Nb2CuAl3 (P63/mmc)

The starting structure is a calculated one from the Open Quantum Materials Database.

Structure relaxed by r2SCAN in our DFT code. Relaxed separately: PBEsol (our DFT code), the machine-learned potential PET-OMat-S and OFR2 (VASP).

Computing times, on virtual CPUs of a shared AMD EPYC server
Method | k-points | One run
r2SCAN (our DFT code) | 8×8×4 | 45 s on 1 CPU
r2SCAN (GPAW) | 8×8×4 | not given
PBEsol (our DFT code) | 8×8×4 | 25 s on 1 CPU
OFR2 (VASP) | 8×8×4 | not given
r2SCAN+SOC (our DFT code) | 8×8×4 | 57 s on 2 CPUs
HISS (our DFT code) | 8×8×4 | 39 s on 8 CPUs
HSE06 (our DFT code) | 8×8×4 | 33 s on 8 CPUs
PET-OMat-S | n/a | under 1 s on 1 CPU
One run is the wall time to compute the 12-atom cell from scratch, at fixed geometry with those k-points, plus any analysis of its bands, orbitals and charges, which differs between methods.

OFR2 is an orbital-free form of r2SCAN, made for metals, which takes the density's Laplacian in place of the kinetic energy density. The density of states is a broadened average over interpolated bands, and can be 20% or more from the value at the Fermi level itself.

Property | r2SCAN | PBEsol | PET-OMat-S | OFR2
Formation energy (eV/atom) | −0.486 | −0.411 | −0.388 | −0.444
Bulk modulus (GPa) | n/a | 161 | 142 | n/a
Density of states within 0.4 eV of E_F (states/eV per atom) | 0.31 | 0.37 | n/a | 0.34
Shear modulus (GPa) | n/a | 114 | 99 | n/a

The hybrid HISS in our DFT code disagrees on the density of states within 0.4 eV of E_F, giving 0.18 states/eV per atom.

At 0 K, PBEsol finds no imaginary vibration at the zone centre.

The crystal is hexagonal (P63/mmc). Its primitive cell in POSCAR format:
Nb2CuAl3
1.0
5.1253 0 0
-2.5627 4.4387 0
0 0 7.9582
Al Cu Nb
6 2 4
Direct
0.8309 0.6617 0.25
0.1691 0.3383 0.75
0.1691 0.8309 0.75
0.8309 0.1691 0.25
0.3383 0.1691 0.25
0.6617 0.8309 0.75
0 0 0
0 0 0.5
0.3333 0.6667 0.069
0.6667 0.3333 0.931
0.6667 0.3333 0.569
0.3333 0.6667 0.431